Relaxed structures: HfZr2Se6

In HfZr2Se6, a fraction x of the Se atoms was replaced by S. Every composition used one cell of 9 atoms with 6 of these sites, and the atoms and the lattice relaxed.

HfZr2Se6 (P-31m), relaxed in SCAN+rVV10 (VASP):
{"group": "P-31m", "cell": {"a": 6.534, "c": 6.202}, "sites": [["Hf", "1a", 0, 0, 0], ["Se", "6k", 0, 0.3296, 0.2519], ["Zr", "2c", "1/3", "2/3", 0]]}

HfZr2Se6 (P-31m), relaxed in HSE06+D3 (VASP):
{"group": "P-31m", "cell": {"a": 6.511, "c": 6.315}, "sites": [["Hf", "1a", 0, 0, 0], ["Se", "6k", 0, 0.3307, 0.2476], ["Zr", "2c", "1/3", "2/3", 0]]}

HfZr2Se6 (P-31m), relaxed in rev-vdW-DF2 (CP2K):
{"group": "P-31m", "cell": {"a": 6.517, "c": 6.184}, "sites": [["Hf", "1a", 0, 0, 0], ["Se", "6k", 0, 0.3304, 0.2572], ["Zr", "2c", "1/3", "2/3", 0]]}

HfZr2Se5S (Cm), relaxed in r2SCAN+D3(BJ) (our DFT code):
{"group": "Cm", "cell": {"a": 6.5, "b": 11.263, "c": 6.151, "beta": 90.08}, "sites": [["Hf", "2a", 0.0039, 0, 0.9964], ["S", "2a", 0.3296, 0, 0.7703], ["Se", "2a", 0.1712, 0.5, 0.2526], ["Se", "4b", 0.1646, 0.1666, 0.253], ["Se", "4b", 0.3345, 0.3348, 0.7418], ["Zr", "4b", 0.4985, 0.165, 0.9955]]}

HfZr2Se3S3 (P1), relaxed in rVV10 (our DFT code):
9
Lattice="6.4975 0.0001 0.0167 -3.2486 5.6235 0.027 0.0155 0.038 6.0598" pbc="T T T"
S 5.409 1.838 1.437
Se 2.162 3.759 1.632
Se -1.087 5.615 1.638
Se 4.359 0.033 4.435
S 1.109 1.904 4.623
S -2.163 3.826 4.63
Hf 0.03 0.061 6.034
Zr 3.275 1.934 6.048
Zr -0.005 3.752 6.057

HfZr2Se3S3 (P1), relaxed in SCAN+rVV10 (VASP):
9
Lattice="6.4336 0.0005 0.0184 -3.2164 5.5662 0.0234 0.017 0.0346 6.0878" pbc="T T T"
S 5.359 1.816 1.415
Se 2.142 3.727 1.599
Se -1.082 5.559 1.603
Se 4.334 0.029 4.495
S 1.092 1.869 4.673
S -2.145 3.794 4.682
Hf 0.03 0.058 6.077
Zr 3.243 1.91 6.071
Zr -0.002 3.713 6.079

HfZr2Se3S3 (P1), relaxed in HSE06+D3 (VASP):
9
Lattice="6.412 -0.0003 0.0167 -3.2063 5.5483 0.0264 0.0151 0.0361 6.2047" pbc="T T T"
S 5.34 1.813 1.414
Se 2.133 3.713 1.602
Se -1.074 5.539 1.606
Se 4.305 0.032 4.608
S 1.093 1.875 4.791
S -2.136 3.775 4.797
Hf 0.027 0.056 6.183
Zr 3.231 1.904 6.197
Zr -0.005 3.701 6.202

HfZr2Se3S3 (P1), relaxed in rev-vdW-DF2 (CP2K):
9
Lattice="6.4011 -0.0001 0.0212 -3.2006 5.5412 0.0236 0.0197 0.0365 6.0257" pbc="T T T"
S 5.332 1.811 1.439
Se 2.132 3.707 1.63
Se -1.08 5.534 1.633
Se 4.307 0.035 4.407
S 1.094 1.871 4.591
S -2.126 3.771 4.595
Hf 0.032 0.056 6.002
Zr 3.23 1.904 6.016
Zr -0.001 3.695 6.022

HfZr2SeS5 (Cm), relaxed in rVV10 (our DFT code):
{"group": "Cm", "cell": {"a": 6.427, "b": 11.129, "c": 5.921, "beta": 90.04}, "sites": [["Hf", "2a", 0.4961, 0.5, 0.9961], ["S", "2a", 0.1672, 0.5, 0.7519], ["S", "4b", 0.1664, 0.1641, 0.7524], ["S", "4b", 0.3346, 0.3345, 0.242], ["Se", "2a", 0.3321, 0, 0.273], ["Zr", "4b", 0.0013, 0.3317, 0.995]]}

HfZr2SeS5 (Cm), relaxed in HSE06+D3 (VASP):
{"group": "Cm", "cell": {"a": 6.345, "b": 10.985, "c": 6.08, "beta": 90.08}, "sites": [["Hf", "2a", 0.0035, 0, 0.0034], ["S", "2a", 0.3326, 0, 0.2379], ["S", "4b", 0.1651, 0.1654, 0.7681], ["S", "4b", 0.334, 0.3361, 0.2375], ["Se", "2a", 0.1683, 0.5, 0.7386], ["Zr", "4b", 0.4986, 0.1682, 0.0044]]}

HfZr2S6 (P-31m), relaxed in rev-vdW-DF2 (CP2K):
{"group": "P-31m", "cell": {"a": 6.287, "c": 5.763}, "sites": [["Hf", "1a", 0, 0, 0], ["S", "6k", 0, 0.3301, 0.2529], ["Zr", "2c", "1/3", "2/3", 0]]}
